Relaxed structures: InGa3O6

In InGa3O6, every In atom was replaced by Al, Sc, Gd or Lu. Each began in the structure of InGa3O6, and the atoms and the lattice relaxed within its symmetry.

InGa3O6 (Cm), relaxed in PBEsol (VASP):
{"group": "Cm", "cell": {"a": 12.599, "b": 3.141, "c": 5.942, "beta": 102.97}, "sites": [["Ga", "2a", 0.0866, 0, 0.7932], ["Ga", "2a", 0.3456, 0, 0.6918], ["Ga", "2a", 0.4029, 0.5, 0.2007], ["In", "2a", 0.1558, 0.5, 0.319], ["O", "2a", 0.0056, 0.5, 0.7409], ["O", "2a", 0.1677, 0, 0.0895], ["O", "2a", 0.1776, 0, 0.5829], ["O", "2a", 0.3333, 0.5, 0.4488], ["O", "2a", 0.3418, 0.5, 0.8874], ["O", "2a", 0.483, 0, 0.2458]]}

InGa3O6 (Cm), relaxed in PBEsol+D3(BJ) (SIESTA):
{"group": "Cm", "cell": {"a": 12.463, "b": 3.149, "c": 5.965, "beta": 103.55}, "sites": [["Ga", "2a", 0.0897, 0, 0.7969], ["Ga", "2a", 0.3456, 0, 0.6915], ["Ga", "2a", 0.3979, 0.5, 0.1971], ["In", "2a", 0.1545, 0.5, 0.3169], ["O", "2a", 0.0073, 0.5, 0.7478], ["O", "2a", 0.1763, 0, 0.5783], ["O", "2a", 0.1775, 0, 0.0926], ["O", "2a", 0.3347, 0.5, 0.4538], ["O", "2a", 0.3362, 0.5, 0.8834], ["O", "2a", 0.4804, 0, 0.2417]]}

AlGa3O6 (Cm), relaxed in PBEsol (VASP):
{"group": "Cm", "cell": {"a": 12.15, "b": 3.006, "c": 5.774, "beta": 103.96}, "sites": [["Al", "2a", 0.1592, 0.5, 0.3157], ["Ga", "2a", 0.0938, 0, 0.7988], ["Ga", "2a", 0.3409, 0, 0.6834], ["Ga", "2a", 0.4113, 0.5, 0.2062], ["O", "2a", 0.001, 0.5, 0.2578], ["O", "2a", 0.0039, 0.5, 0.7432], ["O", "2a", 0.1633, 0, 0.1182], ["O", "2a", 0.1714, 0, 0.5546], ["O", "2a", 0.3231, 0.5, 0.4309], ["O", "2a", 0.3321, 0.5, 0.8913]]}

ScGa3O6 (Cm), relaxed in PBEsol (VASP):
{"group": "Cm", "cell": {"a": 12.541, "b": 3.109, "c": 5.885, "beta": 103.2}, "sites": [["Ga", "2a", 0.0938, 0, 0.7955], ["Ga", "2a", 0.1557, 0.5, 0.3097], ["Ga", "2a", 0.412, 0.5, 0.2099], ["O", "2a", 0.0114, 0.5, 0.7491], ["O", "2a", 0.1598, 0, 0.1097], ["O", "2a", 0.1687, 0, 0.5549], ["O", "2a", 0.3235, 0.5, 0.4246], ["O", "2a", 0.3368, 0.5, 0.9034], ["O", "2a", 0.4951, 0, 0.258], ["Sc", "2a", 0.3432, 0, 0.6853]]}

LuGa3O6 (Cm), relaxed in PBEsol (VASP):
{"group": "Cm", "cell": {"a": 12.653, "b": 3.177, "c": 5.983, "beta": 102.84}, "sites": [["Ga", "2a", 0.0995, 0, 0.8003], ["Ga", "2a", 0.1523, 0.5, 0.3072], ["Ga", "2a", 0.4122, 0.5, 0.2076], ["Lu", "2a", 0.3466, 0, 0.6809], ["O", "2a", 0.0209, 0.5, 0.7572], ["O", "2a", 0.1552, 0, 0.1139], ["O", "2a", 0.1656, 0, 0.5496], ["O", "2a", 0.3203, 0.5, 0.4118], ["O", "2a", 0.3351, 0.5, 0.9111], ["O", "2a", 0.4923, 0, 0.2604]]}

GdGa3O6 (Cm), held on the lattice of InGa3O6, spin-polarized, relaxed in PBEsol (VASP):
{"group": "Cm", "cell": {"a": 12.599, "b": 3.141, "c": 5.942, "beta": 102.97}, "sites": [["Ga", "2a", 0.1119, 0, 0.808], ["Ga", "2a", 0.1505, 0.5, 0.3103], ["Ga", "2a", 0.4071, 0.5, 0.2015], ["Gd", "2a", 0.3544, 0, 0.6835], ["O", "2a", 0.0313, 0.5, 0.7631], ["O", "2a", 0.1561, 0, 0.121], ["O", "2a", 0.1646, 0, 0.5426], ["O", "2a", 0.3177, 0.5, 0.4065], ["O", "2a", 0.3183, 0.5, 0.9133], ["O", "2a", 0.4881, 0, 0.2502]]}
